Relaxed structures: ReMoO6

In ReMoO6, one Mo atom in 4 was replaced by V, Nb or Ta. All runs used one cell of 32 atoms, in which the atoms and the lattice relaxed.

ReMoO6 (P4mm), relaxed in PBE:
{"group": "P4mm", "cell": {"a": 5.344, "c": 3.858}, "sites": [["Mo", "1a", 0, 0, 0.0453], ["O", "1a", 0, 0, 0.5061], ["O", "1b", 0.5, 0.5, 0.4934], ["O", "4d", 0.2533, 0.2533, 0.9995], ["Re", "1b", 0.5, 0.5, 0.9572]]}

V substituting for Mo in ReMoO6 (P4mm), 1 in 4, relaxed in PBE:
{"group": "I4mm", "cell": {"a": 10.595, "c": 7.865}, "sites": [["Mo", "2a", 0, 0, 0.5339], ["Mo", "4b", 0, 0.5, 0.029], ["O", "2a", 0, 0, 0.2448], ["O", "2a", 0, 0, 0.7519], ["O", "4b", 0, 0.5, 0.2527], ["O", "8c", 0.126, 0.126, 0.0012], ["O", "8c", 0.1272, 0.1272, 0.4995], ["O", "8c", 0.2491, 0.2491, 0.7474], ["O", "16e", 0.1261, 0.3731, 0.9992], ["Re", "8c", 0.247, 0.247, 0.9704], ["V", "2a", 0, 0, 0.0384]]}

Nb substituting for Mo in ReMoO6 (P4mm), 1 in 4, relaxed in PBE:
{"group": "I4mm", "cell": {"a": 10.68, "c": 7.885}, "sites": [["Mo", "2a", 0, 0, 0.533], ["Mo", "4b", 0, 0.5, 0.0236], ["Nb", "2a", 0, 0, 0.0388], ["O", "2a", 0, 0, 0.2661], ["O", "2a", 0, 0, 0.7534], ["O", "4b", 0, 0.5, 0.2471], ["O", "8c", 0.1273, 0.1273, 0.5057], ["O", "8c", 0.1298, 0.1298, 0.0019], ["O", "8c", 0.2486, 0.2486, 0.2477], ["O", "16e", 0.1259, 0.3729, 0.4959], ["Re", "8c", 0.2493, 0.2493, 0.4698]]}

Ta substituting for Mo in ReMoO6 (P4mm), 1 in 4, relaxed in PBE:
{"group": "I4mm", "cell": {"a": 10.69, "c": 7.848}, "sites": [["Mo", "2a", 0, 0, 0.5294], ["Mo", "4b", 0, 0.5, 0.0231], ["O", "2a", 0, 0, 0.2676], ["O", "2a", 0, 0, 0.7529], ["O", "4b", 0, 0.5, 0.2481], ["O", "8c", 0.1275, 0.1275, 0.506], ["O", "8c", 0.1295, 0.1295, 0.0008], ["O", "8c", 0.2482, 0.2482, 0.2476], ["O", "16e", 0.1261, 0.3729, 0.4964], ["Re", "8c", 0.2491, 0.2491, 0.4711], ["Ta", "2a", 0, 0, 0.0347]]}
